Monoclinic SnGe4Si from first principles

The starting structure is that of Ge (P4_32_12), with 1/6 of the Ge replaced by Sn and 1/6 of the Ge replaced by Si in one ordered arrangement.

Method
We optimised the atoms and lattice with plane-wave PBEsol in VASP, keeping the symmetry. We then ran the hybrid HSE06@PBE (GPAW) and mBJ (VASP) on the result. For comparison we relaxed it with the machine-learned potential PET-OMAD-S.

Computing times, on virtual CPUs of a shared server
Method | k-points | One run
PBEsol (VASP) | 4×4×4 | not given
mBJ (VASP) | 4×4×4 | not given
HSE06@PBE (GPAW) | 2×2×2 | 56 s on 2 CPUs
PET-OMAD-S | n/a | under 1 s on 1 CPU
One run is the wall time to compute the 12-atom cell from scratch, at fixed geometry with those k-points, plus any analysis of its bands, orbitals and charges, which differs between methods.

The HSE06@PBE k-mesh misses a band edge, which was reached by a step of 0.57 eV along the PBEsol bands. In PBEsol, the conduction edge lies off the points of symmetry and was only roughly located, which at times puts the electron mass 10% or more off.

Structure
The crystal is monoclinic, C2 (No. 5), with a = 8.467 Å, b = 8.488 Å, c = 7.175 Å, β = 90.3°. Its sites are Si 4c (0.417, 0.496, 0.264); Ge 2b (0, 0.592, 1/2), 2a (0, 0.395, 0), 4c (0.099, 0.776, 0.258), 4c (0.085, 0.231, 0.270), 4c (0.230, 0.407, 0.498); Sn 4c (0.263, 0.096, 0.007).

Properties
Property | Method and value
Band gap (eV) | PBEsol gives 0.30, HSE06@PBE gives 0.84, mBJ gives 0.71
Formation energy (eV/atom) | PBEsol gives 0.127, PET-OMAD-S gives 0.138
Volume per atom (Å³) | PBEsol gives 21.48, PET-OMAD-S gives 21.37
Bulk modulus (GPa) | PET-OMAD-S gives 53
Harmonic-mean electron mass (m_e) | PBEsol gives 0.068, mBJ gives 0.110

In PBEsol the gap is indirect; the valence edge is mainly Ge p and Sn p.

Stability
At 0 K, PET-OMAD-S finds no imaginary vibration in a supercell of 48 atoms. In PBEsol it is unstable against its elements.